Relaxed structures: Pd3CoPtNi5

Biaxial strain was applied to Pd3CoPtNi5 in the (001) plane. Positive strain is tensile. Indices refer to the conventional cell of the ordered crystal (Pm). The atoms and the rest of the lattice relaxed, so that the only stress is the imposed one.

Pd3CoPtNi5 (Pm), -1.5% biaxial strain in the (001) plane, spin-polarized, relaxed in PBEsol (VASP):
{"group": "Pm", "cell": {"a": 6.244, "b": 2.589, "c": 7.689, "beta": 104.13}, "sites": [["Co", "1a", 0.701, 0, 0.6006], ["Ni", "1b", 0.2021, 0.5, 0.1019], ["Ni", "1b", 0.411, 0.5, 0.6985], ["Ni", "1b", 0.608, 0.5, 0.313], ["Ni", "1b", 0.7913, 0.5, 0.8863], ["Ni", "1b", 0.9888, 0.5, 0.5009], ["Pd", "1a", 0.0942, 0, 0.7964], ["Pd", "1a", 0.4993, 0, 0.0002], ["Pd", "1a", 0.8988, 0, 0.1966], ["Pt", "1a", 0.3055, 0, 0.4056]]}

Pd3CoPtNi5 (Pm), +1.5% biaxial strain in the (001) plane, spin-polarized, relaxed in PBEsol (VASP):
{"group": "Pm", "cell": {"a": 6.435, "b": 2.668, "c": 7.438, "beta": 103.16}, "sites": [["Co", "1a", 0.7003, 0, 0.6001], ["Ni", "1b", 0.2019, 0.5, 0.1015], ["Ni", "1b", 0.4138, 0.5, 0.7007], ["Ni", "1b", 0.6089, 0.5, 0.3144], ["Ni", "1b", 0.7895, 0.5, 0.8848], ["Ni", "1b", 0.9869, 0.5, 0.4989], ["Pd", "1a", 0.0937, 0, 0.7967], ["Pd", "1a", 0.4995, 0, 0.0027], ["Pd", "1a", 0.8996, 0, 0.1948], ["Pt", "1a", 0.3059, 0, 0.4053]]}

Pd3CoPtNi5 (Pm), +3% biaxial strain in the (001) plane, spin-polarized, relaxed in PBEsol (VASP):
{"group": "Pm", "cell": {"a": 6.531, "b": 2.708, "c": 7.307, "beta": 102.34}, "sites": [["Co", "1a", 0.6997, 0, 0.5999], ["Ni", "1b", 0.2021, 0.5, 0.1015], ["Ni", "1b", 0.4164, 0.5, 0.702], ["Ni", "1b", 0.6094, 0.5, 0.3155], ["Ni", "1b", 0.7885, 0.5, 0.8835], ["Ni", "1b", 0.9846, 0.5, 0.4977], ["Pd", "1a", 0.0939, 0, 0.7965], ["Pd", "1a", 0.4997, 0, 0.0044], ["Pd", "1a", 0.9001, 0, 0.1934], ["Pt", "1a", 0.3056, 0, 0.4057]]}

Pd3CoPtNi5 (Pm), +3% biaxial strain in the (001) plane, other dimensions held, spin-polarized, relaxed in PBEsol (VASP):
{"group": "Pm", "cell": {"a": 6.53, "b": 2.708, "c": 7.575, "beta": 104.1}, "sites": [["Co", "1a", 0.7003, 0, 0.6], ["Ni", "1b", 0.2023, 0.5, 0.1022], ["Ni", "1b", 0.4127, 0.5, 0.6993], ["Ni", "1b", 0.6087, 0.5, 0.3142], ["Ni", "1b", 0.7887, 0.5, 0.8852], ["Ni", "1b", 0.989, 0.5, 0.4994], ["Pd", "1a", 0.0915, 0, 0.7974], ["Pd", "1a", 0.4989, 0, 0.0014], ["Pd", "1a", 0.8999, 0, 0.196], ["Pt", "1a", 0.3079, 0, 0.4048]]}
